Relaxed structures: HgZn2SSe2

In HgZn2SSe2, one Zn atom in 8 (site 2 of 4) was replaced by Al or Ga. All runs used one cell of 24 atoms, in which the atoms and the lattice relaxed.

HgZn2SSe2 (Pm), relaxed in vdW-DF2 (SIESTA):
{"group": "Pm", "cell": {"a": 7.341, "b": 4.223, "c": 10.472, "beta": 90.03}, "sites": [["Hg", "1a", 0.1746, 0, 0.6696], ["Hg", "1b", 0.6546, 0.5, 0.6672], ["S", "1b", 0.0019, 0.5, 0.2486], ["S", "1b", 0.3283, 0.5, 0.5623], ["Se", "1a", 0.1673, 0, 0.932], ["Se", "1a", 0.4991, 0, 0.2539], ["Se", "1a", 0.8366, 0, 0.5602], ["Se", "1b", 0.6683, 0.5, 0.9309], ["Zn", "1a", 0.5, 0, 0.0115], ["Zn", "1a", 0.8442, 0, 0.3176], ["Zn", "1b", 0.0021, 0.5, 0.0161], ["Zn", "1b", 0.3229, 0.5, 0.3301]]}

Al substituting for Zn (site 2 of 4) in HgZn2SSe2 (Pm), 1 in 8, relaxed in r2SCAN (our DFT code):
24
Lattice="7.0127 -4.0559 -0.0002 -7.0127 -4.0559 0.0002 0 -4.0559 -10.1599" pbc="T T T"
Se 2.327 -8.112 -9.59
Se -1.173 -10.145 -9.45
Se -4.688 -8.112 -9.471
Se -1.173 -6.079 -9.45
Hg 2.427 -8.112 -6.914
Hg -1.2 -10.102 -6.787
Hg -4.663 -8.112 -6.806
Hg -1.2 -6.121 -6.787
S -2.344 -8.112 -5.684
Se -5.838 -6.051 -5.67
Se 1.174 -6.116 -5.67
S -2.283 -4.056 -5.593
Zn -2.217 -8.112 -3.392
Al -2.263 -4.056 -3.363
Zn 1.067 -6.131 -3.268
Zn 1.067 -1.981 -3.268
Se -3.471 -6.051 -2.571
Se 3.542 -6.117 -2.571
S -0.015 -8.112 -2.488
S -0.072 -4.056 -2.529
Zn -0.019 -8.112 -0.126
Zn -3.493 -6.061 -0.091
Zn 3.52 -6.107 -0.091
Zn -0.049 -4.056 -0.129

Al substituting for Zn (site 2 of 4) in HgZn2SSe2 (Pm), 1 in 8, relaxed in PBEsol (our DFT code):
24
Lattice="6.9814 -4.0405 -0.0078 -6.9814 -4.0405 0.0078 0.011 -4.0405 -10.0516" pbc="T T T"
Se -4.651 -8.081 -9.372
Se 2.333 -8.081 -9.447
Se -1.151 -10.107 -9.346
Se -1.151 -6.055 -9.346
Hg 2.369 -8.081 -6.802
Hg -1.189 -10.078 -6.709
Hg -4.592 -8.081 -6.74
Hg -1.189 -6.085 -6.709
S -2.304 -8.081 -5.641
Se -5.805 -6.057 -5.613
Se 1.177 -6.064 -5.621
S -2.296 -4.041 -5.578
Zn -2.207 -8.081 -3.353
Al -2.256 -4.041 -3.333
Zn 1.062 -6.105 -3.225
Zn 1.062 -1.976 -3.225
Se 3.52 -6.078 -2.553
S -0.012 -8.081 -2.471
Se -3.462 -6.043 -2.545
S -0.055 -4.041 -2.504
Zn -0.018 -8.081 -0.124
Zn 3.507 -6.078 -0.087
Zn -3.474 -6.044 -0.079
Zn -0.041 -4.041 -0.121

Al substituting for Zn (site 2 of 4) in HgZn2SSe2 (Pm), 1 in 8, relaxed in vdW-DF2 (SIESTA):
24
Lattice="7.336 -4.2441 0.0114 -7.336 -4.2441 -0.0114 -0.0167 -4.2441 -10.5372" pbc="T T T"
Se 2.394 -8.488 -9.868
Se -1.257 -10.619 -9.778
Se -4.933 -8.488 -9.835
Se -1.257 -6.357 -9.778
Hg -4.42 -8.488 -7.12
Hg 2.074 -8.488 -7.082
Hg 6.089 -6.556 -6.985
Hg -1.247 -6.177 -6.997
S -2.127 -8.488 -5.914
Se -6.063 -6.552 -5.929
Se 1.273 -6.18 -5.918
S -2.666 -4.244 -5.803
Zn -2.325 -8.488 -3.533
Al -2.405 -4.244 -3.494
Zn 1.106 -6.43 -3.415
Zn 1.106 -2.058 -3.415
Se 3.7 -6.392 -2.669
Se -3.636 -6.34 -2.681
S -0.132 -4.244 -2.657
S -0.01 -8.488 -2.595
Zn -0.061 -8.488 -0.14
Zn 3.669 -6.383 -0.085
Zn -3.667 -6.349 -0.096
Zn -0.06 -4.244 -0.15

Ga substituting for Zn (site 2 of 4) in HgZn2SSe2 (Pm), 1 in 8, relaxed in r2SCAN (our DFT code):
24
Lattice="7.0297 -4.0665 -0.0073 -7.0297 -4.0665 0.0073 0.0103 -4.0665 -10.1204" pbc="T T T"
Se 2.355 -8.133 -9.491
Se -1.15 -10.168 -9.444
Se -4.679 -8.133 -9.419
Se -1.15 -6.098 -9.444
Hg -1.217 -10.15 -6.788
Hg -4.642 -8.133 -6.753
Hg 2.399 -8.133 -6.84
Hg -1.217 -6.116 -6.788
S -2.319 -8.133 -5.673
Se 1.164 -6.113 -5.654
Se -5.866 -6.086 -5.646
S -2.312 -4.066 -5.637
Zn -2.232 -8.133 -3.367
Ga -2.294 -4.066 -3.335
Zn 1.085 -6.123 -3.241
Zn 1.085 -2.01 -3.241
S -0.002 -8.133 -2.502
Se -3.506 -6.118 -2.54
Se 3.524 -6.081 -2.547
S -0.011 -4.066 -2.511
Zn -0.005 -8.133 -0.144
Zn -3.501 -6.086 -0.075
Zn 3.529 -6.113 -0.082
Zn -0.016 -4.066 -0.14

Ga substituting for Zn (site 2 of 4) in HgZn2SSe2 (Pm), 1 in 8, relaxed in PBEsol (our DFT code):
24
Lattice="7.0065 -4.0458 -0.0072 -7.0065 -4.0458 0.0072 0.0102 -4.0458 -10.0074" pbc="T T T"
Se 2.344 -8.092 -9.371
Se -1.151 -10.115 -9.327
Se -4.667 -8.092 -9.319
Se -1.151 -6.068 -9.327
Hg -1.198 -10.095 -6.696
Hg -4.616 -8.092 -6.684
Hg 2.384 -8.092 -6.746
Hg -1.198 -6.088 -6.696
S -2.311 -8.092 -5.632
Se -5.84 -6.061 -5.592
Se 1.166 -6.076 -5.599
S -2.308 -4.046 -5.626
Zn -2.225 -8.092 -3.333
Ga -2.287 -4.046 -3.306
Zn 1.078 -6.088 -3.193
Zn 1.078 -2.004 -3.193
S -0.007 -8.092 -2.48
Se -3.503 -6.101 -2.521
Se 3.503 -6.037 -2.528
S 0.001 -4.046 -2.485
Zn -0.012 -8.092 -0.134
Zn -3.49 -6.058 -0.069
Zn 3.517 -6.08 -0.076
Zn -0.017 -4.046 -0.129

Ga substituting for Zn (site 2 of 4) in HgZn2SSe2 (Pm), 1 in 8, relaxed in vdW-DF2 (SIESTA):
24
Lattice="7.3827 -4.256 0.0052 -7.3827 -4.256 -0.0052 -0.0075 -4.256 -10.5025" pbc="T T T"
Se -1.227 -10.636 -9.787
Se -4.939 -8.512 -9.784
Se 2.45 -8.512 -9.772
Se -1.227 -6.388 -9.787
Hg -4.553 -8.512 -7.039
Hg 2.14 -8.512 -7.018
Hg 6.117 -6.536 -7.011
Hg -1.266 -6.232 -7.016
S -2.673 -4.256 -5.977
S -2.211 -8.512 -5.922
Se -6.156 -6.537 -5.886
Se 1.227 -6.231 -5.88
Zn -2.345 -8.512 -3.508
Ga -2.442 -4.256 -3.5
Zn 1.137 -6.389 -3.344
Zn 1.137 -2.123 -3.344
S 0.005 -8.512 -2.617
Se -3.712 -6.45 -2.642
Se 3.671 -6.318 -2.637
S 0.014 -4.256 -2.597
Zn -0.04 -8.512 -0.17
Zn 0.019 -4.256 -0.154
Zn -3.678 -6.378 -0.074
Zn 3.705 -6.39 -0.069
